Relaxed structures: Ga3AlN3As

In Ga3AlN3As, one Ga atom in 12 (site 4 of 6) was replaced by In, Sn or Hg. All runs used one cell of 32 atoms, in which the atoms and the lattice relaxed.

Ga3AlN3As (Pm), relaxed in r2SCAN:
{"group": "Pm", "cell": {"a": 8.025, "b": 3.343, "c": 8.059, "beta": 92.37}, "sites": [["Al", "1b", 0.181, 0.5, 0.3364], ["Al", "1b", 0.6272, 0.5, 0.8098], ["As", "1a", 0.6006, 0, 0.2707], ["As", "1b", 0.851, 0.5, 0.0131], ["Ga", "1a", 0.3196, 0, 0.6492], ["Ga", "1a", 0.3915, 0, 0.0516], ["Ga", "1a", 0.8806, 0, 0.2096], ["Ga", "1a", 0.9184, 0, 0.5973], ["Ga", "1b", 0.1057, 0.5, 0.8958], ["Ga", "1b", 0.5761, 0.5, 0.4597], ["N", "1a", 0.0566, 0, 0.3774], ["N", "1a", 0.1131, 0, 0.7607], ["N", "1a", 0.5019, 0, 0.8283], ["N", "1b", 0.263, 0.5, 0.0967], ["N", "1b", 0.3427, 0.5, 0.5228], ["N", "1b", 0.771, 0.5, 0.6208]]}

Ga3AlN3As (Pm), relaxed in PBEsol:
{"group": "Pm", "cell": {"a": 8.04, "b": 3.326, "c": 8.067, "beta": 92.24}, "sites": [["Al", "1a", 0.1823, 0, 0.336], ["Al", "1a", 0.6252, 0, 0.8091], ["As", "1a", 0.8495, 0, 0.013], ["As", "1b", 0.6018, 0.5, 0.2674], ["Ga", "1a", 0.1052, 0, 0.8959], ["Ga", "1a", 0.5771, 0, 0.4605], ["Ga", "1b", 0.3192, 0.5, 0.6488], ["Ga", "1b", 0.3902, 0.5, 0.0503], ["Ga", "1b", 0.8832, 0.5, 0.2123], ["Ga", "1b", 0.9183, 0.5, 0.598], ["N", "1a", 0.2619, 0, 0.097], ["N", "1a", 0.3438, 0, 0.5222], ["N", "1a", 0.7713, 0, 0.6212], ["N", "1b", 0.058, 0.5, 0.3795], ["N", "1b", 0.113, 0.5, 0.7608], ["N", "1b", 0.5001, 0.5, 0.8279]]}

Ga3AlN3As (Pm), relaxed in HSE06:
{"group": "Pm", "cell": {"a": 8.009, "b": 3.35, "c": 8.048, "beta": 92.35}, "sites": [["Al", "1a", 0.1817, 0, 0.3364], ["Al", "1a", 0.6268, 0, 0.8099], ["As", "1a", 0.8502, 0, 0.0137], ["As", "1b", 0.6004, 0.5, 0.2708], ["Ga", "1a", 0.105, 0, 0.8955], ["Ga", "1a", 0.5764, 0, 0.4594], ["Ga", "1b", 0.3191, 0.5, 0.6485], ["Ga", "1b", 0.3915, 0.5, 0.0512], ["Ga", "1b", 0.8817, 0.5, 0.2094], ["Ga", "1b", 0.9182, 0.5, 0.5979], ["N", "1a", 0.2632, 0, 0.0959], ["N", "1a", 0.3429, 0, 0.5234], ["N", "1a", 0.7715, 0, 0.6209], ["N", "1b", 0.0571, 0.5, 0.3783], ["N", "1b", 0.1128, 0.5, 0.7609], ["N", "1b", 0.5014, 0.5, 0.8279]]}

Ga3AlN3As (Pm), relaxed in HSE12s:
{"group": "Pm", "cell": {"a": 7.98, "b": 3.341, "c": 8.021, "beta": 92.36}, "sites": [["Al", "1a", 0.1819, 0, 0.3366], ["Al", "1a", 0.6267, 0, 0.8099], ["As", "1a", 0.8503, 0, 0.0139], ["As", "1b", 0.6002, 0.5, 0.2709], ["Ga", "1a", 0.1051, 0, 0.8952], ["Ga", "1a", 0.5764, 0, 0.4596], ["Ga", "1b", 0.319, 0.5, 0.6483], ["Ga", "1b", 0.3912, 0.5, 0.0509], ["Ga", "1b", 0.8819, 0.5, 0.2096], ["Ga", "1b", 0.9182, 0.5, 0.598], ["N", "1a", 0.2633, 0, 0.0954], ["N", "1a", 0.343, 0, 0.5238], ["N", "1a", 0.7716, 0, 0.6209], ["N", "1b", 0.0571, 0.5, 0.3785], ["N", "1b", 0.1128, 0.5, 0.7608], ["N", "1b", 0.5012, 0.5, 0.8277]]}

In substituting for Ga (site 4 of 6) in Ga3AlN3As (Pm), 1 in 12, relaxed in r2SCAN:
32
Lattice="0 -6.7178 0 8.1028 0 0.0669 -0.4327 3.3589 8.0709" pbc="T T T"
As 6.904 -3.339 0.136
As 6.904 -0.02 0.136
Ga 3.149 -1.679 0.411
Ga 3.167 -5.038 0.492
N 2.114 -3.357 0.811
N 2.114 -0.002 0.811
Ga 7.074 -5.038 1.692
Ga 7.047 -1.679 1.752
As 4.754 -1.679 2.166
As 4.797 -5.038 2.27
Al 1.339 -3.351 2.705
Al 1.339 -0.008 2.705
N 0.379 -5.038 2.932
N 0.292 -1.679 3.045
Ga 4.431 -3.311 3.731
Ga 4.431 -0.048 3.731
N 2.542 -3.348 4.24
N 2.542 -0.01 4.24
Ga 7.138 -1.679 4.911
In 7.15 1.679 4.872
N 5.871 -3.242 5.077
N 5.871 -0.117 5.077
Ga 2.28 -1.679 5.273
Ga 2.351 1.679 5.262
N 0.571 -1.679 6.151
N 0.711 1.679 6.239
Al 4.698 -3.331 6.595
Al 4.698 -0.028 6.595
N 3.736 1.679 6.714
N 3.66 -1.679 6.763
Ga 0.5 -3.35 7.266
Ga 0.5 -0.008 7.266

In substituting for Ga (site 4 of 6) in Ga3AlN3As (Pm), 1 in 12, relaxed in PBEsol:
32
Lattice="0 -6.6879 0 8.1175 0 0.0761 -0.4244 3.3439 8.0753" pbc="T T T"
As 6.905 -3.32 0.142
As 6.905 -0.024 0.142
Ga 3.143 -1.672 0.403
Ga 3.164 -5.016 0.49
N 2.111 -3.341 0.817
N 2.111 -0.003 0.817
Ga 7.108 -5.016 1.718
Ga 7.081 -1.672 1.784
As 4.777 -1.672 2.145
As 4.818 -5.016 2.252
Al 1.353 -3.334 2.708
Al 1.353 -0.01 2.708
N 0.391 -5.016 2.949
N 0.306 -1.672 3.067
Ga 4.45 -3.293 3.742
Ga 4.45 -0.051 3.742
N 2.559 -3.333 4.242
N 2.559 -0.011 4.242
Ga 7.16 -1.672 4.926
In 7.169 1.672 4.89
N 5.889 -3.227 5.089
N 5.889 -0.117 5.089
Ga 2.288 -1.672 5.278
Ga 2.359 1.672 5.263
N 0.577 -1.672 6.157
N 0.718 1.672 6.243
Al 4.698 -3.316 6.6
Al 4.698 -0.028 6.6
N 3.737 1.672 6.718
N 3.661 -1.672 6.768
Ga 0.505 -3.335 7.271
Ga 0.505 -0.009 7.271

In substituting for Ga (site 4 of 6) in Ga3AlN3As (Pm), 1 in 12, relaxed in HSE06:
32
Lattice="0 -6.7332 0 8.0856 0 0.0692 -0.4294 3.3666 8.0578" pbc="T T T"
As 6.882 -3.346 0.143
As 6.882 -0.021 0.143
Ga 3.141 -1.683 0.409
Ga 3.162 -5.05 0.49
N 2.111 -3.366 0.805
N 2.111 -0.001 0.805
Ga 7.07 -5.05 1.689
Ga 7.04 -1.683 1.752
As 4.742 -1.683 2.166
As 4.788 -5.05 2.269
Al 1.341 -3.359 2.702
Al 1.341 -0.008 2.702
N 0.377 -5.05 2.941
N 0.295 -1.683 3.049
Ga 4.425 -3.32 3.724
Ga 4.425 -0.046 3.724
N 2.539 -3.357 4.239
N 2.539 -0.01 4.239
Ga 7.124 -1.683 4.91
In 7.133 1.683 4.872
N 5.87 -3.254 5.07
N 5.87 -0.112 5.07
Ga 2.343 1.683 5.249
Ga 2.274 -1.683 5.259
N 0.569 -1.683 6.143
N 0.703 1.683 6.226
Al 4.688 -3.339 6.584
Al 4.688 -0.028 6.584
N 3.653 -1.683 6.747
N 3.725 1.683 6.701
Ga 0.497 -3.358 7.252
Ga 0.497 -0.009 7.252

Sn substituting for Ga (site 4 of 6) in Ga3AlN3As (Pm), 1 in 12, relaxed in r2SCAN:
32
Lattice="0 -6.6038 0 8.2608 0 -0.187 -0.6974 3.3019 8.3008" pbc="T T T"
As 7.032 -3.274 -0.102
As 7.032 -0.028 -0.102
Ga 3.269 -1.651 0.295
Ga 3.255 -4.953 0.371
N 2.258 -3.286 0.669
N 2.258 -0.016 0.669
Ga 7.277 -4.953 1.56
Ga 7.267 -1.651 1.643
As 4.915 -1.651 2.122
As 4.915 -4.953 2.189
N 0.652 -4.953 2.618
Al 1.458 -3.296 2.551
Al 1.458 -0.005 2.551
N 0.59 -1.651 2.769
Ga 4.357 -3.25 3.76
Ga 4.357 -0.052 3.76
N 2.488 -3.298 4.258
N 2.488 -0.004 4.258
Sn 7.025 1.651 4.709
N 5.6 -3.195 5.24
N 5.6 -0.107 5.24
Ga 2.008 -1.651 5.257
Ga 2.128 1.651 5.297
Ga 6.718 -1.651 5.444
N 0.303 -1.651 6.293
N 0.495 1.651 6.373
Al 4.405 -3.281 6.699
Al 4.405 -0.021 6.699
N 3.49 1.651 6.821
N 3.385 -1.651 6.859
Ga 0.283 -3.326 7.469
Ga 0.283 0.024 7.469

Sn substituting for Ga (site 4 of 6) in Ga3AlN3As (Pm), 1 in 12, relaxed in PBEsol:
32
Lattice="0 -6.5917 0 8.2763 0 -0.1828 -0.6952 3.2958 8.2721" pbc="T T T"
As 7.04 -3.259 -0.106
As 7.04 -0.037 -0.106
Ga 3.266 -1.648 0.289
Ga 3.258 -4.944 0.37
N 2.255 -3.282 0.675
N 2.255 -0.014 0.675
Ga 7.302 -4.944 1.556
Ga 7.298 -1.648 1.663
As 4.937 -1.648 2.087
As 4.936 -4.944 2.17
Al 1.472 -3.292 2.545
Al 1.472 -0.004 2.545
N 0.643 -4.944 2.652
N 0.601 -1.648 2.792
Ga 4.375 -3.236 3.746
Ga 4.375 -0.06 3.746
N 2.506 -3.292 4.242
N 2.506 -0.004 4.242
Sn 7.039 1.648 4.675
N 5.618 -3.192 5.226
Ga 2.004 -1.648 5.228
N 5.618 -0.103 5.226
Ga 2.132 1.648 5.27
Ga 6.727 -1.648 5.467
N 0.311 -1.648 6.276
N 0.5 1.648 6.341
Al 4.4 -3.273 6.673
Al 4.4 -0.023 6.673
N 3.376 -1.648 6.83
N 3.485 1.648 6.796
Ga 0.285 -3.32 7.438
Ga 0.285 0.024 7.438

Sn substituting for Ga (site 4 of 6) in Ga3AlN3As (Pm), 1 in 12, relaxed in HSE06:
32
Lattice="0 -6.5927 0 8.2682 0 -0.1982 -0.7092 3.2963 8.3071" pbc="T T T"
As 7.034 -3.271 -0.116
As 7.034 -0.025 -0.116
Ga 3.269 -1.648 0.288
Ga 3.257 -4.945 0.36
N 2.262 -3.282 0.659
N 2.262 -0.015 0.659
Ga 7.294 -4.945 1.561
Ga 7.289 -1.648 1.637
As 4.929 -1.648 2.113
As 4.924 -4.945 2.178
Al 1.469 -3.292 2.543
Al 1.469 -0.004 2.543
N 0.661 -4.945 2.625
N 0.607 -1.648 2.763
Ga 4.358 -3.243 3.764
Ga 4.358 -0.053 3.764
N 2.491 -3.292 4.259
N 2.491 -0.004 4.259
Sn 7.01 1.648 4.711
N 5.595 -3.196 5.249
Ga 1.992 -1.648 5.245
N 5.595 -0.101 5.249
Ga 2.112 1.648 5.288
Ga 6.699 -1.648 5.484
N 0.292 -1.648 6.296
N 0.478 1.648 6.367
Al 4.384 -3.276 6.694
Al 4.384 -0.02 6.694
N 3.469 1.648 6.822
N 3.369 -1.648 6.855
Ga 0.274 -3.32 7.469
Ga 0.274 0.024 7.469

Hg substituting for Ga (site 4 of 6) in Ga3AlN3As (Pm), 1 in 12, relaxed in r2SCAN:
32
Lattice="0 -6.6126 0 8.1866 0 0.0529 -0.4518 3.3063 8.1213" pbc="T T T"
As 6.982 -3.303 0.099
As 6.982 -0.004 0.099
Ga 3.159 -1.653 0.347
Ga 3.187 -4.959 0.496
N 2.143 -3.298 0.816
N 2.143 -0.008 0.816
Ga 7.172 -4.959 1.762
Ga 7.122 -1.653 1.773
As 4.813 -1.653 2.096
As 4.869 -4.959 2.244
Al 1.362 -3.301 2.71
Al 1.362 -0.005 2.71
N 0.467 -4.959 2.86
N 0.285 -1.653 3.058
Ga 4.463 -3.239 3.767
Ga 4.463 -0.068 3.767
N 2.575 -3.287 4.242
N 2.575 -0.02 4.242
Ga 7.167 -1.653 4.942
Hg 7.211 1.653 4.988
N 5.828 -3.115 5.109
N 5.828 -0.191 5.109
Ga 2.273 -1.653 5.308
Ga 2.374 1.653 5.281
N 0.551 -1.653 6.172
N 0.823 1.653 6.36
Al 4.713 -3.267 6.622
Al 4.713 -0.039 6.622
N 3.772 1.653 6.743
N 3.637 -1.653 6.825
Ga 0.504 -3.298 7.313
Ga 0.504 -0.009 7.313

Hg substituting for Ga (site 4 of 6) in Ga3AlN3As (Pm), 1 in 12, relaxed in PBEsol:
32
Lattice="0 -6.5934 0 8.1895 0 0.0642 -0.4407 3.2967 8.1097" pbc="T T T"
As 6.974 -3.297 0.11
As 6.974 0 0.11
Ga 3.15 -1.648 0.341
Ga 3.181 -4.945 0.497
N 2.136 -3.288 0.82
N 2.136 -0.009 0.82
Ga 7.189 -4.945 1.789
Ga 7.144 -1.648 1.791
As 4.825 -1.648 2.074
As 4.876 -4.945 2.23
Al 1.372 -3.289 2.711
Al 1.372 -0.008 2.711
N 0.471 -4.945 2.887
N 0.292 -1.648 3.075
Ga 4.479 -3.224 3.766
Ga 4.479 -0.072 3.766
N 2.59 -3.276 4.238
N 2.59 -0.021 4.238
Ga 7.189 -1.648 4.943
Hg 7.213 1.648 5.003
N 5.851 -3.11 5.108
N 5.851 -0.186 5.108
Ga 2.283 -1.648 5.304
Ga 2.379 1.648 5.27
N 0.56 -1.648 6.165
N 0.82 1.648 6.342
Al 4.716 -3.258 6.616
Al 4.716 -0.039 6.616
N 3.77 1.648 6.735
N 3.638 -1.648 6.819
Ga 0.507 -3.287 7.302
Ga 0.507 -0.01 7.302

Hg substituting for Ga (site 4 of 6) in Ga3AlN3As (Pm), 1 in 12, relaxed in HSE06:
32
Lattice="0 -6.6091 0 8.1773 0 0.0569 -0.4473 3.3046 8.1201" pbc="T T T"
As 6.962 -3.301 0.109
As 6.962 -0.003 0.109
Ga 3.151 -1.652 0.344
Ga 3.18 -4.957 0.489
N 2.141 -3.297 0.812
N 2.141 -0.008 0.812
Ga 7.178 -4.957 1.773
Ga 7.132 -1.652 1.786
As 4.821 -1.652 2.087
As 4.872 -4.957 2.231
Al 1.37 -3.3 2.711
Al 1.37 -0.004 2.711
N 0.471 -4.957 2.877
N 0.297 -1.652 3.065
Ga 4.466 -3.237 3.77
Ga 4.466 -0.067 3.77
N 2.581 -3.285 4.244
N 2.581 -0.019 4.244
Ga 7.156 -1.652 4.961
Hg 7.195 1.652 4.999
N 5.832 -3.122 5.114
N 5.832 -0.183 5.114
Ga 2.268 -1.652 5.302
Ga 2.365 1.652 5.278
N 0.551 -1.652 6.175
N 0.811 1.652 6.351
Al 4.704 -3.266 6.619
Al 4.704 -0.039 6.619
N 3.761 1.652 6.741
N 3.631 -1.652 6.819
Ga 0.501 -3.298 7.311
Ga 0.501 -0.007 7.311

Hg substituting for Ga (site 4 of 6) in Ga3AlN3As (Pm), 1 in 12, relaxed in HSE12s:
32
Lattice="0 -6.5879 0 8.1539 0 0.0531 -0.4497 3.2939 8.0968" pbc="T T T"
As 6.944 -3.289 0.103
As 6.944 -0.005 0.103
Ga 3.14 -1.647 0.339
Ga 3.171 -4.941 0.483
N 2.136 -3.287 0.805
N 2.136 -0.007 0.805
Ga 7.16 -4.941 1.765
Ga 7.111 -1.647 1.78
As 4.804 -1.647 2.081
As 4.857 -4.941 2.225
Al 1.367 -3.29 2.703
Al 1.367 -0.004 2.703
N 0.471 -4.941 2.869
N 0.299 -1.647 3.054
Ga 4.449 -3.227 3.759
Ga 4.449 -0.067 3.759
N 2.572 -3.275 4.232
N 2.572 -0.019 4.232
Ga 7.128 -1.647 4.952
Hg 7.173 1.647 4.983
N 5.811 -3.112 5.098
N 5.811 -0.182 5.098
Ga 2.257 -1.647 5.283
Ga 2.355 1.647 5.26
N 0.547 -1.647 6.156
N 0.808 1.647 6.333
Al 4.685 -3.255 6.597
Al 4.685 -0.039 6.597
N 3.745 1.647 6.719
N 3.615 -1.647 6.796
Ga 0.499 -3.287 7.288
Ga 0.499 -0.007 7.288
